Relaxed structures: Ba4BiSb

Films of Ba4BiSb with (100) faces were cut to different thicknesses. Each has the bulk's composition, and bare surfaces. The in-plane lattice was held at the bulk's, and all atoms relaxed.

Ba4BiSb (I4mm), relaxed in PBE (VASP):
{"group": "I4mm", "cell": {"a": 5.331, "c": 19.174}, "sites": [["Ba", "2a", 0, 0, 0.321], ["Ba", "2a", 0, 0, 0.6811], ["Ba", "4b", 0, 0.5, 0.4983], ["Bi", "2a", 0, 0, 0.1344], ["Sb", "2a", 0, 0, 0.8668]]}

The (100) surface of Ba4BiSb (I4mm), 5.3 Å film, relaxed in PBE (VASP):
12
Lattice="19.1739 0 0 0 5.3311 0 0 0 15.6656" pbc="T T F"
Ba 19.167 0 5.335
Ba 3.965 2.666 6.311
Ba 15.296 2.666 6.254
Ba 9.52 0 7.016
Bi 11.996 2.666 7.726
Sb 7.166 2.666 7.796
Bi 2.409 0 7.94
Sb 16.753 0 7.869
Ba 19.107 2.666 8.65
Ba 5.709 0 9.412
Ba 13.552 0 9.354
Ba 9.58 2.666 10.331

The (100) surface of Ba4BiSb (I4mm), 8.0 Å film, relaxed in PBE (VASP):
18
Lattice="19.1739 0 0 0 5.3311 0 0 0 18.3311" pbc="T T F"
Ba 9.508 0 5.77
Ba 19.156 0 6.183
Bi 12.039 2.666 6.629
Sb 7.143 2.666 6.706
Ba 3.765 2.666 6.792
Ba 15.468 2.666 6.854
Bi 2.573 0 9.166
Ba 6.406 0 9.166
Ba 12.795 0 9.166
Sb 16.642 0 9.166
Ba 9.587 2.666 9.166
Ba 19.163 2.666 9.166
Ba 3.765 2.666 11.539
Ba 15.468 2.666 11.477
Sb 7.143 2.666 11.625
Bi 12.039 2.666 11.702
Ba 19.156 0 12.149
Ba 9.508 0 12.561

The (100) surface of Ba4BiSb (I4mm), 10.7 Å film, relaxed in PBE (VASP):
24
Lattice="19.1739 0 0 0 5.3311 0 0 0 20.9967" pbc="T T F"
Ba 19.156 0 5.598
Ba 9.511 0 6.469
Ba 3.855 2.666 6.533
Ba 15.387 2.666 6.561
Bi 12 2.666 7.209
Sb 7.152 2.666 7.305
Bi 2.583 0 8.533
Sb 16.632 0 8.514
Ba 19.156 2.666 8.509
Ba 12.986 0 9.43
Ba 6.222 0 9.476
Ba 9.577 2.666 9.719
Ba 19.164 0 11.278
Ba 15.809 2.666 11.521
Ba 3.399 2.666 11.567
Ba 9.569 0 12.488
Sb 7.045 2.666 12.482
Bi 12.17 2.666 12.463
Sb 16.739 0 13.691
Bi 2.413 0 13.788
Ba 5.8 0 14.435
Ba 13.442 0 14.463
Ba 19.098 2.666 14.528
Ba 9.569 2.666 15.398
